Relaxed structures: MgCdZn2Te4

In MgCdZn2Te4, one Te atom in 16 (next to 1 Cd and 3 Zn) was replaced by As or Bi. All runs used one cell of 32 atoms, in which the atoms and the lattice relaxed.

MgCdZn2Te4 (R3m), relaxed in r2SCAN:
{"group": "R3m", "cell": {"a": 4.455, "c": 43.981}, "sites": [["Cd", "3a", 0, 0, 0.3742], ["Mg", "3a", 0, 0, 0.8748], ["Te", "3a", 0, 0, 0.0655], ["Te", "3a", 0, 0, 0.3099], ["Te", "3a", 0, 0, 0.5643], ["Te", "3a", 0, 0, 0.8111], ["Zn", "3a", 0, 0, 0.1256], ["Zn", "3a", 0, 0, 0.6246]]}

MgCdZn2Te4 (R3m), relaxed in r2SCAN+rVV10:
{"group": "R3m", "cell": {"a": 4.429, "c": 43.78}, "sites": [["Cd", "3a", 0, 0, 0.6259], ["Mg", "3a", 0, 0, 0.1253], ["Te", "3a", 0, 0, 0.189], ["Te", "3a", 0, 0, 0.4356], ["Te", "3a", 0, 0, 0.6901], ["Te", "3a", 0, 0, 0.9344], ["Zn", "3a", 0, 0, 0.3753], ["Zn", "3a", 0, 0, 0.8744]]}

MgCdZn2Te4 (R3m), relaxed in HISS:
{"group": "R3m", "cell": {"a": 4.444, "c": 43.869}, "sites": [["Cd", "3a", 0, 0, 0.3743], ["Mg", "3a", 0, 0, 0.8748], ["Te", "3a", 0, 0, 0.0653], ["Te", "3a", 0, 0, 0.3101], ["Te", "3a", 0, 0, 0.5643], ["Te", "3a", 0, 0, 0.811], ["Zn", "3a", 0, 0, 0.1255], ["Zn", "3a", 0, 0, 0.6247]]}

As substituting for Te (next to 1 Cd and 3 Zn) in MgCdZn2Te4 (R3m), 1 in 16, relaxed in r2SCAN:
{"group": "R3m", "cell": {"a": 8.825, "c": 44.056}, "sites": [["As", "3a", 0, 0, 0.6906], ["Cd", "3a", 0, 0, 0.6324], ["Cd", "9b", 0.1683, 0.3366, 0.9602], ["Mg", "3a", 0, 0, 0.1246], ["Mg", "9b", 0.1671, 0.3342, 0.4581], ["Te", "3a", 0, 0, 0.1888], ["Te", "3a", 0, 0, 0.435], ["Te", "3a", 0, 0, 0.9345], ["Te", "9b", 0.0003, 0.5002, 0.4347], ["Te", "9b", 0.0025, 0.5012, 0.6902], ["Te", "9b", 0.1667, 0.3334, 0.522], ["Te", "9b", 0.1699, 0.3398, 0.2679], ["Zn", "3a", 0, 0, 0.3744], ["Zn", "3a", 0, 0, 0.8746], ["Zn", "9b", 0.027, 0.5135, 0.374], ["Zn", "9b", 0.1669, 0.3339, 0.2079]]}

As substituting for Te (next to 1 Cd and 3 Zn) in MgCdZn2Te4 (R3m), 1 in 16, relaxed in PBEsol:
{"group": "R3m", "cell": {"a": 8.751, "c": 43.765}, "sites": [["As", "3a", 0, 0, 0.6905], ["Cd", "3a", 0, 0, 0.6322], ["Cd", "9b", 0.1684, 0.3367, 0.9602], ["Mg", "3a", 0, 0, 0.125], ["Mg", "9b", 0.1673, 0.3345, "11/24"], ["Te", "3a", 0, 0, 0.1893], ["Te", "3a", 0, 0, 0.4345], ["Te", "3a", 0, 0, 0.9347], ["Te", "9b", 0.003, 0.5015, 0.6901], ["Te", "9b", 0.1667, 0.3335, 0.5223], ["Te", "9b", 0.1667, 0.3335, 0.7675], ["Te", "9b", 0.1701, 0.3402, 0.2681], ["Zn", "3a", 0, 0, 0.374], ["Zn", "3a", 0, 0, 0.8749], ["Zn", "9b", 0.0256, 0.5128, 0.3735], ["Zn", "9b", 0.167, 0.334, 0.2082]]}

As substituting for Te (next to 1 Cd and 3 Zn) in MgCdZn2Te4 (R3m), 1 in 16, relaxed in r2SCAN+rVV10:
{"group": "R3m", "cell": {"a": 8.772, "c": 43.874}, "sites": [["As", "3a", 0, 0, 0.3093], ["Cd", "3a", 0, 0, 0.3675], ["Cd", "9b", 0.0035, 0.5017, 0.3731], ["Mg", "3a", 0, 0, 0.8752], ["Mg", "9b", 0.001, 0.5005, 0.8751], ["Te", "3a", 0, 0, 0.0655], ["Te", "3a", 0, 0, 0.5651], ["Te", "3a", 0, 0, 0.8111], ["Te", "9b", 0.0002, 0.5001, 0.8114], ["Te", "9b", 0.0069, 0.5035, 0.0655], ["Te", "9b", 0.1667, 0.3334, 0.8988], ["Te", "9b", 0.1681, 0.3362, 0.6431], ["Zn", "3a", 0, 0, 0.1254], ["Zn", "3a", 0, 0, 0.6257], ["Zn", "9b", 0.0006, 0.5003, 0.1254], ["Zn", "9b", 0.1799, 0.3597, 0.9595]]}

As substituting for Te (next to 1 Cd and 3 Zn) in MgCdZn2Te4 (R3m), 1 in 16, relaxed in HSE06:
{"group": "R3m", "cell": {"a": 8.848, "c": 44.192}, "sites": [["As", "3a", 0, 0, 0.6902], ["Cd", "3a", 0, 0, 0.6321], ["Cd", "9b", 0.1681, 0.3362, 0.9601], ["Mg", "3a", 0, 0, 0.1246], ["Mg", "9b", 0.1671, 0.3343, 0.4582], ["Te", "3a", 0, 0, 0.1886], ["Te", "3a", 0, 0, 0.4352], ["Te", "3a", 0, 0, 0.9346], ["Te", "9b", 0.0003, 0.5001, 0.435], ["Te", "9b", 0.0024, 0.5012, 0.69], ["Te", "9b", 0.1667, 0.3333, 0.5218], ["Te", "9b", 0.1697, 0.3393, 0.268], ["Zn", "3a", 0, 0, 0.3746], ["Zn", "3a", 0, 0, 0.8744], ["Zn", "9b", 0.0265, 0.5133, 0.3742], ["Zn", "9b", 0.1669, 0.3338, 0.2078]]}

Bi substituting for Te (next to 1 Cd and 3 Zn) in MgCdZn2Te4 (R3m), 1 in 16, spin-polarized, relaxed in r2SCAN:
{"group": "R3m", "cell": {"a": 8.895, "c": 44.318}, "sites": [["Bi", "3a", 0, 0, 0.3107], ["Cd", "3a", 0, 0, 0.3739], ["Cd", "9b", 0.0013, 0.5007, 0.3744], ["Mg", "3a", 0, 0, 0.8739], ["Mg", "9b", 0.1669, 0.3338, 0.2079], ["Te", "3a", 0, 0, 0.0657], ["Te", "3a", 0, 0, 0.5646], ["Te", "3a", 0, 0, 0.8111], ["Te", "9b", 0.0001, 0.5, 0.8113], ["Te", "9b", 0.0001, 0.5, 0.0663], ["Te", "9b", 0.0004, 0.5002, 0.3103], ["Te", "9b", 0.0017, 0.5009, 0.5638], ["Zn", "3a", 0, 0, 0.1255], ["Zn", "3a", 0, 0, 0.6245], ["Zn", "9b", 0.0028, 0.5014, 0.6236], ["Zn", "9b", 0.167, 0.3339, 0.4591]]}

Bi substituting for Te (next to 1 Cd and 3 Zn) in MgCdZn2Te4 (R3m), 1 in 16, spin-polarized, relaxed in PBEsol:
{"group": "R3m", "cell": {"a": 8.82, "c": 44.017}, "sites": [["Bi", "3a", 0, 0, 0.6893], ["Cd", "3a", 0, 0, 0.6262], ["Cd", "9b", 0.1673, 0.3346, 0.9591], ["Mg", "3a", 0, 0, 0.1265], ["Mg", "9b", 0.0004, 0.5002, 0.1255], ["Te", "3a", 0, 0, 0.1894], ["Te", "3a", 0, 0, 0.4349], ["Te", "3a", 0, 0, 0.9345], ["Te", "9b", 0.1667, 0.3334, 0.5225], ["Te", "9b", 0.1667, 0.3334, 0.0229], ["Te", "9b", 0.1667, 0.3335, 0.2672], ["Te", "9b", 0.1677, 0.3354, 0.769], ["Zn", "3a", 0, 0, 0.375], ["Zn", "3a", 0, 0, 0.8747], ["Zn", "9b", 0.0005, 0.5002, 0.8744], ["Zn", "9b", 0.1678, 0.3356, 0.7093]]}

Bi substituting for Te (next to 1 Cd and 3 Zn) in MgCdZn2Te4 (R3m), 1 in 16, spin-polarized, relaxed in r2SCAN+rVV10:
{"group": "R3m", "cell": {"a": 8.841, "c": 44.125}, "sites": [["Bi", "3a", 0, 0, 0.6894], ["Cd", "3a", 0, 0, 0.6262], ["Cd", "9b", 0.1673, 0.3347, 0.9591], ["Mg", "3a", 0, 0, 0.1262], ["Mg", "9b", 0.0005, 0.5002, 0.1254], ["Te", "3a", 0, 0, 0.189], ["Te", "3a", 0, 0, 0.4353], ["Te", "3a", 0, 0, 0.9343], ["Te", "9b", 0.1667, 0.3334, 0.5221], ["Te", "9b", 0.1668, 0.3335, 0.267], ["Te", "9b", 0.1668, 0.3336, 0.023], ["Te", "9b", 0.1676, 0.3351, 0.7694], ["Zn", "3a", 0, 0, 0.3753], ["Zn", "3a", 0, 0, 0.8745], ["Zn", "9b", 0.0005, 0.5002, 0.8742], ["Zn", "9b", 0.168, 0.336, 0.7096]]}
